Relaxed structures from a DFT study of interstitial As in GeO2 (P42/mnm)

They can include metastable forms and reference structures, such as a clean host or a free molecule. Learned potentials proposed many of the starting structures, and made any amorphous part.

A periodic cell (AsGe32O64, charge +3), relaxed in r2SCAN:
97
Lattice="0 8.8233 -5.7402 8.8233 0 -5.7402 -8.8233 0 -5.7402" pbc="T T T"
O 0.938 7.823 -15.562
O -1.344 7.446 -14.35
Ge 0 8.82 -14.272
O 0.871 3.507 -12.909
O -0.861 5.216 -12.897
Ge -2.19 6.609 -12.897
Ge 2.232 6.603 -12.902
O -3.553 7.941 -12.91
O 0.877 7.947 -12.895
O 5.318 7.97 -12.908
Ge -0.235 1.186 -11.48
O -1.2 2.85 -11.481
Ge 0.079 4.458 -11.48
O -3.064 5.743 -11.48
O 1.383 5.753 -11.48
O -5.789 7.462 -11.481
O -1.325 7.454 -11.48
O 3.092 7.457 -11.48
Ge -4.394 8.812 -11.48
Ge 0.011 8.806 -11.48
Ge 4.417 8.802 -11.48
O 0.87 3.507 -10.052
O -3.538 3.575 -10.057
O -5.27 5.212 -10.068
O -0.861 5.216 -10.064
Ge -2.19 6.609 -10.063
Ge 2.232 6.603 -10.059
O -3.553 7.941 -10.05
O 0.878 7.947 -10.065
O 5.318 7.97 -10.052
Ge -2.335 2.225 -9.956
Ge 2.324 2.252 -10.006
O 5.286 3.55 -10.042
O 3.57 5.258 -10.043
Ge 6.541 6.54 -9.996
Ge -6.476 6.554 -9.957
O -0.951 0.908 -9.863
O -5.721 3.062 -8.654
O -3.083 5.733 -8.656
O 3.138 7.438 -8.654
Ge 0 8.819 -8.688
O 1.36 1.348 -8.619
O -3.123 1.354 -8.56
O -1.374 3.08 -8.588
O 3.102 3.062 -8.566
O 7.451 3.079 -8.632
Ge -4.402 4.398 -8.591
Ge 0.013 4.39 -8.613
Ge 4.422 4.398 -8.629
O -7.415 5.686 -8.58
O 1.409 5.685 -8.641
O 5.74 5.733 -8.564
O -5.685 7.438 -8.567
O -1.344 7.446 -8.611
Ge -4.398 8.804 -8.61
Ge 4.425 8.804 -8.61
O 0.938 7.822 -7.399
Ge 6.489 2.225 -7.265
Ge 2.348 6.553 -7.264
O -5.281 0.821 -7.176
O 3.573 0.843 -7.174
Ge -2.215 2.193 -7.16
Ge 2.211 2.18 -7.16
Ge -6.5 2.252 -7.215
O -3.538 3.55 -7.178
O 5.286 3.575 -7.163
O 3.553 5.211 -7.153
O -5.253 5.258 -7.178
O -0.861 5.262 -7.186
Ge -2.282 6.54 -7.225
O -0.863 0.851 -7.149
O 0.89 3.587 -7.147
O -3.075 1.339 -5.74
O 1.345 1.337 -5.74
O 5.793 1.342 -5.74
O -7.317 1.433 -5.74
O -1.361 3.041 -5.74
O 3.091 3.037 -5.74
O -5.691 3.083 -5.74
Ge -0.074 4.348 -5.74
Ge -4.394 4.407 -5.74
Ge 4.426 4.389 -5.74
O -3.089 5.731 -5.74
O 1.164 6.036 -5.74
O -1.393 7.313 -5.74
As 0.276 7.813 -5.74
O -5.281 0.821 -4.305
O 3.573 0.843 -4.307
O -0.863 0.85 -4.332
Ge -2.215 2.193 -4.321
Ge 2.211 2.18 -4.321
O 0.89 3.587 -4.334
O -0.862 5.261 -4.294
O 1.359 1.349 -2.861
O -3.123 1.354 -2.921
Ge 0.013 4.39 -2.868
O -0.952 0.907 -1.617

A periodic cell (AsGe32O64, charge +5), relaxed in r2SCAN:
97
Lattice="0 8.8233 -5.7402 8.8233 0 -5.7402 -8.8233 0 -5.7402" pbc="T T T"
O 0.854 7.948 -15.815
O -1.358 7.474 -14.366
Ge -0.01 8.782 -14.385
Ge 2.188 6.584 -12.959
O 5.291 7.955 -12.979
O 0.757 3.515 -12.916
O -0.876 5.269 -12.929
Ge -2.229 6.634 -12.931
O 0.824 7.915 -12.9
O -3.538 7.951 -12.916
As -0.165 4.384 -11.579
O 3.114 7.495 -11.586
O -1.37 3.08 -11.521
O 1.298 5.581 -11.479
O -3.082 5.731 -11.527
O -5.784 7.463 -11.53
O -1.381 7.457 -11.498
Ge -4.416 8.78 -11.507
O 2.949 3.177 -11.418
O -0.845 0.875 -10.078
Ge 2.237 1.974 -10.086
Ge -2.214 2.201 -10.063
O -3.586 3.525 -10.082
O 0.763 3.527 -10.116
O 5.271 3.518 -10.077
O -0.903 5.216 -10.126
O -5.298 5.255 -10.076
O 3.743 5.361 -10.083
Ge -6.629 6.601 -10.08
Ge -2.28 6.61 -10.083
Ge 6.643 6.634 -10.079
O -3.586 7.932 -10.075
O 0.683 7.911 -10.078
Ge 2.398 8.03 -10.08
O 5.261 7.987 -10.079
Ge 2.105 4.785 -10.028
O 2.917 3.219 -8.777
Ge -4.436 4.411 -8.652
O 1.299 5.63 -8.657
O -1.373 7.44 -8.661
Ge -4.271 0.026 -8.562
O 1.355 1.311 -8.627
O -3.068 1.365 -8.647
O -5.806 3.059 -8.633
O -1.398 3.051 -8.636
Ge -0.188 4.393 -8.556
Ge 4.565 4.409 -8.606
O -7.495 5.722 -8.625
O -3.064 5.721 -8.637
O 5.804 5.766 -8.634
O -5.785 7.464 -8.63
O 3.118 7.502 -8.572
Ge -4.418 8.784 -8.644
O 0.821 7.921 -7.251
O -5.238 0.894 -7.186
O -0.874 0.869 -7.242
O 3.583 0.909 -7.229
Ge -6.626 2.181 -7.207
Ge -2.225 2.191 -7.18
Ge 2.158 2.2 -7.193
Ge 6.597 2.187 -7.248
O -3.584 3.506 -7.231
O 0.783 3.501 -7.199
O 5.243 3.502 -7.185
O -5.276 5.256 -7.173
O -0.897 5.289 -7.168
O 3.55 5.251 -7.249
Ge -2.216 6.617 -7.213
Ge 2.177 6.577 -7.204
Ge 4.561 0.039 -5.854
Ge -0.13 0.023 -5.807
O -7.472 1.301 -5.795
O -3.073 1.317 -5.771
O 5.776 1.383 -5.764
O 3.028 3.048 -5.773
O -1.379 3.068 -5.771
Ge -4.273 4.403 -5.812
Ge -0.033 4.412 -5.76
Ge 4.38 4.408 -5.765
O 1.335 5.725 -5.78
O -3.044 5.774 -5.77
O -1.37 7.492 -5.779
Ge -0.014 8.78 -5.768
O 1.356 1.267 -5.737
O 3.452 0.734 -4.338
O -5.228 0.825 -4.336
O -0.892 0.872 -4.334
Ge -2.223 2.187 -4.341
Ge 2.115 2.301 -4.334
O 0.799 3.55 -4.334
O -0.868 5.284 -4.334
Ge -0.132 0.017 -2.864
O -3.072 1.32 -2.91
O 1.35 1.284 -2.922
O -1.377 3.078 -2.9
Ge -0.032 4.414 -2.926
O -0.878 0.874 -1.433

A periodic cell (AsGe32O64, charge +4, atomic moments summing to 0.9 μB), relaxed in r2SCAN:
97
Lattice="0 8.8233 -5.7402 8.8233 0 -5.7402 -8.8233 0 -5.7402" pbc="T T T"
O 0.847 8.002 -15.766
O 1.306 5.819 -14.298
O -1.373 7.471 -14.323
O -1.048 5.244 -13.001
Ge 2.175 6.84 -12.957
O 0.998 3.629 -12.854
Ge -2.337 6.685 -12.926
O -3.577 8.024 -12.91
O 5.281 8.019 -12.908
O 0.817 8.05 -12.917
O 1.297 1.35 -11.48
O -1.446 3.016 -11.48
Ge 2.078 4.406 -11.48
As -0.548 4.484 -11.48
O -3.109 5.754 -11.48
O 5.756 5.867 -11.479
O 1.253 5.988 -11.48
O -1.361 7.424 -11.479
O -5.768 7.461 -11.48
O 3.08 7.521 -11.48
Ge 8.784 8.807 -11.48
O 3.387 5.161 -10.199
O -0.923 0.859 -10.06
O 0.998 3.629 -10.106
Ge -6.657 6.625 -10.053
O 5.281 8.019 -10.052
Ge 2.177 2.033 -9.983
Ge -2.293 2.166 -9.999
O -3.562 3.579 -10.04
O 5.309 3.596 -10.003
O -5.342 5.247 -10.033
O -1.048 5.244 -9.958
Ge -2.337 6.685 -10.033
Ge 6.62 6.67 -10.026
Ge 2.175 6.84 -10.004
O -3.577 8.024 -10.049
O 0.817 8.05 -10.042
O 1.306 5.819 -8.662
Ge -0.076 0.021 -8.623
Ge 4.407 0.018 -8.589
O -3.123 1.384 -8.57
O 1.251 1.376 -8.575
O 5.701 1.383 -8.649
O -5.768 3.02 -8.591
O -1.302 3.039 -8.641
O 3.055 3.02 -8.628
Ge -4.467 4.395 -8.628
Ge 0.011 4.43 -8.576
Ge 4.356 4.395 -8.592
O -3.198 5.824 -8.57
O 5.626 5.824 -8.649
O -5.723 7.464 -8.632
O -1.373 7.471 -8.637
O 3.099 7.464 -8.588
O -5.311 0.807 -7.183
O -0.934 0.844 -7.173
O 3.497 0.852 -7.183
Ge -6.646 2.033 -7.237
Ge -2.189 2.21 -7.171
Ge 2.175 2.22 -7.157
Ge 6.53 2.166 -7.221
O -3.514 3.596 -7.216
O 0.869 3.603 -7.171
O 5.261 3.579 -7.18
O 3.481 5.247 -7.186
O -0.905 5.276 -7.189
Ge 2.166 6.625 -7.167
Ge -2.204 6.669 -7.194
O 0.847 8.002 -7.193
O -5.436 5.161 -7.021
Ge -4.437 0.009 -5.74
Ge -0.071 0.039 -5.74
Ge 4.402 0.05 -5.74
O -3.133 1.416 -5.74
O 1.28 1.389 -5.739
O 5.698 1.392 -5.74
O -5.695 2.942 -5.74
O 3.059 3.048 -5.74
O -1.363 3.092 -5.74
Ge -4.104 4.438 -5.74
Ge -0.027 4.448 -5.74
Ge 4.355 4.406 -5.74
O 1.288 5.8 -5.74
O -1.341 7.471 -5.74
O -5.311 0.808 -4.296
O -0.935 0.844 -4.307
O 3.497 0.852 -4.296
Ge -2.19 2.21 -4.309
Ge 2.175 2.22 -4.322
O 0.869 3.603 -4.308
O -0.905 5.275 -4.29
Ge -0.076 0.021 -2.857
Ge 4.407 0.018 -2.891
O 1.251 1.375 -2.905
Ge 0.011 4.43 -2.903
O -1.302 3.039 -2.839
O -0.923 0.859 -1.419

A periodic cell (AsGe32O64, charge +4, atomic moments summing to 0.9 μB), relaxed in r2SCAN:
97
Lattice="0 8.8233 -5.7402 8.8233 0 -5.7402 -8.8233 0 -5.7402" pbc="T T T"
O 0.835 7.779 -15.7
O -1.37 7.519 -14.381
O -0.816 5.306 -12.953
Ge -2.2 6.632 -12.91
Ge 2.257 6.62 -12.935
O -3.562 7.891 -12.913
O 0.866 7.921 -12.926
O 5.272 7.902 -12.903
O 0.75 3.387 -12.762
Ge -0.008 2.074 -11.48
O -1.471 3.122 -11.48
Ge 0.031 4.714 -11.48
O -2.997 5.694 -11.48
O 1.454 5.757 -11.48
O -5.806 7.457 -11.48
O -1.318 7.46 -11.48
O 3.062 7.48 -11.48
Ge -4.37 8.75 -11.48
Ge 0.033 8.8 -11.48
Ge 4.396 8.782 -11.48
O 0.75 3.387 -10.197
O -0.785 1 -10.102
O 5.272 7.902 -10.057
Ge -2.381 2.178 -9.983
Ge 2.431 2.173 -10.002
O -3.602 3.515 -10.038
O 5.264 3.502 -10.037
O -5.214 5.245 -10.05
O -0.816 5.306 -10.006
O 3.606 5.28 -10.049
Ge -6.55 6.487 -10.032
Ge 6.577 6.53 -10
Ge -2.2 6.632 -10.049
Ge 2.257 6.62 -10.025
O -3.563 7.891 -10.047
O 0.865 7.921 -10.033
O 1.406 1.307 -8.66
Ge 0.02 0.009 -8.574
O -3.039 1.254 -8.574
O -5.768 3.096 -8.633
O -1.392 3.056 -8.628
O 3.055 3.097 -8.587
O 7.432 3.056 -8.592
Ge -4.393 4.406 -8.591
Ge -0.019 4.358 -8.591
Ge 4.431 4.406 -8.628
O -7.414 5.628 -8.57
O 1.41 5.628 -8.65
O -3.029 5.703 -8.648
O 5.795 5.703 -8.572
O -5.762 7.45 -8.636
O 3.061 7.45 -8.584
O -1.371 7.519 -8.579
Ge -4.392 8.749 -8.599
Ge 4.432 8.749 -8.62
O 0.835 7.779 -7.259
O -5.186 0.814 -7.175
O 3.589 0.844 -7.193
O -0.812 0.87 -7.173
Ge -6.393 2.173 -7.217
Ge -2.194 2.177 -7.158
Ge 2.215 2.167 -7.165
Ge 6.442 2.177 -7.237
O -3.559 3.502 -7.182
O 0.837 3.482 -7.187
O 5.221 3.514 -7.182
O 3.609 5.245 -7.17
O -5.218 5.28 -7.17
O -0.835 5.26 -7.179
Ge -2.247 6.53 -7.219
Ge 2.274 6.487 -7.188
O -7.246 1.256 -5.74
O -3.026 1.283 -5.74
O 1.385 1.29 -5.74
O 5.761 1.295 -5.74
O -5.713 3.079 -5.74
O -1.361 3.057 -5.74
O 3.053 3.055 -5.74
Ge -4.367 4.405 -5.74
Ge -0.005 4.355 -5.74
Ge 4.422 4.388 -5.74
O -3.026 5.7 -5.74
O 1.345 5.714 -5.74
O -1.395 7.375 -5.74
As 0.072 8.265 -5.74
O -5.186 0.814 -4.304
O 3.589 0.844 -4.287
O -0.812 0.87 -4.307
Ge -2.194 2.177 -4.322
Ge 2.215 2.167 -4.315
O 0.837 3.482 -4.292
O -0.835 5.26 -4.3
Ge 0.019 0.009 -2.906
O -3.039 1.254 -2.906
Ge -0.019 4.358 -2.888
O 1.406 1.307 -2.819
O -0.785 1 -1.377
